Relaxed structures: InAlN2

A uniaxial stress strained InAlN2 along [010]. Positive strain is tensile. Indices refer to the conventional cell of the ordered crystal (Cm). The atoms and the rest of the lattice relaxed, so that the only stress is the imposed one.

InAlN2 (Cm), +1.2% uniaxial strain along [010], relaxed in r2SCAN (VASP):
{"group": "Cm", "cell": {"a": 12.154, "b": 3.346, "c": 7.894, "beta": 105.16}, "sites": [["Al", "2a", 0.052, 0.5, 0.1003], ["Al", "2a", 0.109, 0.5, 0.7323], ["Al", "2a", 0.3947, 0.5, 0.7806], ["In", "2a", 0.2182, 0, 0.4543], ["In", "2a", 0.2744, 0, 0.0418], ["In", "2a", 0.4486, 0.5, 0.3903], ["N", "2a", 0.0956, 0, 0.6092], ["N", "2a", 0.1348, 0, 0.1687], ["N", "2a", 0.2624, 0.5, 0.8722], ["N", "2a", 0.3258, 0.5, 0.537], ["N", "2a", 0.439, 0, 0.2226], ["N", "2a", 0.4854, 0, 0.8507]]}

InAlN2 (Cm), +1.2% uniaxial strain along [010], relaxed in PBE (VASP):
{"group": "Cm", "cell": {"a": 12.259, "b": 3.374, "c": 7.959, "beta": 105.2}, "sites": [["Al", "2a", 0.0521, 0.5, 0.1003], ["Al", "2a", 0.1091, 0.5, 0.7324], ["Al", "2a", 0.3948, 0.5, 0.7807], ["In", "2a", 0.2181, 0, 0.4544], ["In", "2a", 0.2744, 0, 0.0419], ["In", "2a", 0.4484, 0.5, 0.3903], ["N", "2a", 0.0955, 0, 0.6094], ["N", "2a", 0.1347, 0, 0.1684], ["N", "2a", 0.2625, 0.5, 0.8721], ["N", "2a", 0.3258, 0.5, 0.5371], ["N", "2a", 0.4392, 0, 0.2226], ["N", "2a", 0.4855, 0, 0.8505]]}

InAlN2 (Cm), +2.4% uniaxial strain along [010], relaxed in r2SCAN (VASP):
{"group": "Cm", "cell": {"a": 12.119, "b": 3.385, "c": 7.868, "beta": 105.24}, "sites": [["Al", "2a", 0.0521, 0.5, 0.1004], ["Al", "2a", 0.109, 0.5, 0.732], ["Al", "2a", 0.3949, 0.5, 0.7805], ["In", "2a", 0.2188, 0, 0.4546], ["In", "2a", 0.2743, 0, 0.0409], ["In", "2a", 0.4487, 0.5, 0.3895], ["N", "2a", 0.0959, 0, 0.6106], ["N", "2a", 0.1341, 0, 0.168], ["N", "2a", 0.2628, 0.5, 0.8735], ["N", "2a", 0.3251, 0.5, 0.5361], ["N", "2a", 0.4393, 0, 0.2239], ["N", "2a", 0.4849, 0, 0.85]]}

InAlN2 (Cm), +2.4% uniaxial strain along [010], relaxed in PBE (VASP):
{"group": "Cm", "cell": {"a": 12.224, "b": 3.414, "c": 7.933, "beta": 105.29}, "sites": [["Al", "2a", 0.0522, 0.5, 0.1003], ["Al", "2a", 0.1091, 0.5, 0.7322], ["Al", "2a", 0.395, 0.5, 0.7805], ["In", "2a", 0.2187, 0, 0.4548], ["In", "2a", 0.2743, 0, 0.0409], ["In", "2a", 0.4486, 0.5, 0.3895], ["N", "2a", 0.0958, 0, 0.6109], ["N", "2a", 0.134, 0, 0.1676], ["N", "2a", 0.2629, 0.5, 0.8733], ["N", "2a", 0.3251, 0.5, 0.5362], ["N", "2a", 0.4395, 0, 0.2239], ["N", "2a", 0.485, 0, 0.8498]]}

InAlN2 (Cm), +3.6% uniaxial strain along [010], relaxed in r2SCAN (VASP):
{"group": "Cm", "cell": {"a": 12.083, "b": 3.425, "c": 7.841, "beta": 105.33}, "sites": [["Al", "2a", 0.0522, 0.5, 0.1005], ["Al", "2a", 0.109, 0.5, 0.7318], ["Al", "2a", 0.3951, 0.5, 0.7804], ["In", "2a", 0.2194, 0, 0.455], ["In", "2a", 0.2741, 0, 0.0399], ["In", "2a", 0.4488, 0.5, 0.3886], ["N", "2a", 0.0963, 0, 0.612], ["N", "2a", 0.1334, 0, 0.1672], ["N", "2a", 0.2631, 0.5, 0.8748], ["N", "2a", 0.3244, 0.5, 0.5352], ["N", "2a", 0.4396, 0, 0.2253], ["N", "2a", 0.4844, 0, 0.8493]]}

InAlN2 (Cm), +3.6% uniaxial strain along [010], relaxed in PBE (VASP):
{"group": "Cm", "cell": {"a": 12.189, "b": 3.454, "c": 7.906, "beta": 105.37}, "sites": [["Al", "2a", 0.0523, 0.5, 0.1004], ["Al", "2a", 0.1091, 0.5, 0.732], ["Al", "2a", 0.3953, 0.5, 0.7804], ["In", "2a", 0.2192, 0, 0.4551], ["In", "2a", 0.2741, 0, 0.04], ["In", "2a", 0.4487, 0.5, 0.3887], ["N", "2a", 0.0962, 0, 0.6123], ["N", "2a", 0.1332, 0, 0.1669], ["N", "2a", 0.2632, 0.5, 0.8746], ["N", "2a", 0.3244, 0.5, 0.5353], ["N", "2a", 0.4398, 0, 0.2252], ["N", "2a", 0.4846, 0, 0.8491]]}

InAlN2 (Cm), +3.6% uniaxial strain along [010], other dimensions held, relaxed in r2SCAN (VASP):
{"group": "Cm", "cell": {"a": 12.189, "b": 3.425, "c": 7.921, "beta": 105.07}, "sites": [["Al", "2a", 0.0518, 0.5, 0.1004], ["Al", "2a", 0.1092, 0.5, 0.732], ["Al", "2a", 0.3945, 0.5, 0.7801], ["In", "2a", 0.2196, 0, 0.4547], ["In", "2a", 0.2743, 0, 0.0405], ["In", "2a", 0.4493, 0.5, 0.3893], ["N", "2a", 0.0962, 0, 0.6105], ["N", "2a", 0.1338, 0, 0.1678], ["N", "2a", 0.2625, 0.5, 0.8742], ["N", "2a", 0.3251, 0.5, 0.5359], ["N", "2a", 0.439, 0, 0.2244], ["N", "2a", 0.4848, 0, 0.85]]}

InAlN2 (Cm), +3.6% uniaxial strain along [010], other dimensions held, relaxed in PBE (VASP):
{"group": "Cm", "cell": {"a": 12.292, "b": 3.454, "c": 7.984, "beta": 105.11}, "sites": [["Al", "2a", 0.0518, 0.5, 0.1003], ["Al", "2a", 0.1092, 0.5, 0.7322], ["Al", "2a", 0.3946, 0.5, 0.7801], ["In", "2a", 0.2194, 0, 0.4549], ["In", "2a", 0.2743, 0, 0.0406], ["In", "2a", 0.4491, 0.5, 0.3894], ["N", "2a", 0.0961, 0, 0.6109], ["N", "2a", 0.1336, 0, 0.1675], ["N", "2a", 0.2627, 0.5, 0.874], ["N", "2a", 0.3251, 0.5, 0.536], ["N", "2a", 0.4392, 0, 0.2244], ["N", "2a", 0.4849, 0, 0.8498]]}
